Relaxed structures: PbSn2SSe2

One point defect at a time was put into PbSn2SSe2: Sn vacancy; Cu interstitial. The perfect cell has 24 atoms. Its lattice was held, and the atoms relaxed.

A neutral Sn vacancy in PbSn2SSe2 (P-3m1), 24-atom cell, relaxed in PBEsol (VASP):
{"group": "P3m1", "cell": {"a": 8.377, "c": 10.269}, "sites": [["Pb", "1b", "1/3", "2/3", 0.9793], ["Pb", "3d", 0.3278, 0.1639, 0.9935], ["S", "1b", "1/3", "2/3", 0.5052], ["S", "3d", 0.3704, 0.1852, 0.4929], ["Se", "1a", 0, 0, 0.1841], ["Se", "1c", "2/3", "1/3", 0.826], ["Se", "3d", 0.1658, 0.3317, 0.8248], ["Se", "3d", 0.5052, 0.0105, 0.1913], ["Sn", "1c", "2/3", "1/3", 0.3471], ["Sn", "3d", 0.1673, 0.3346, 0.3459], ["Sn", "3d", 0.5015, 0.003, 0.653]]}

A neutral Cu interstitial in PbSn2SSe2 (P-3m1), 24-atom cell, relaxed in PBEsol (VASP):
{"group": "P3m1", "cell": {"a": 8.377, "c": 10.269}, "sites": [["Cu", "1a", 0, 0, 0.2609], ["Pb", "1a", 0, 0, 0.9743], ["Pb", "3d", 0.0039, 0.5019, 0.994], ["S", "1a", 0, 0, 0.4905], ["S", "3d", 0.0157, 0.5079, 0.498], ["Se", "1b", "1/3", "2/3", 0.8114], ["Se", "1c", "2/3", "1/3", 0.1658], ["Se", "3d", 0.1617, 0.3235, 0.1738], ["Se", "3d", 0.3437, 0.1718, 0.8141], ["Sn", "1b", "1/3", "2/3", 0.339], ["Sn", "1c", "2/3", "1/3", 0.6498], ["Sn", "3d", 0.1672, 0.3345, 0.6489], ["Sn", "3d", 0.3601, 0.1801, 0.3491]]}
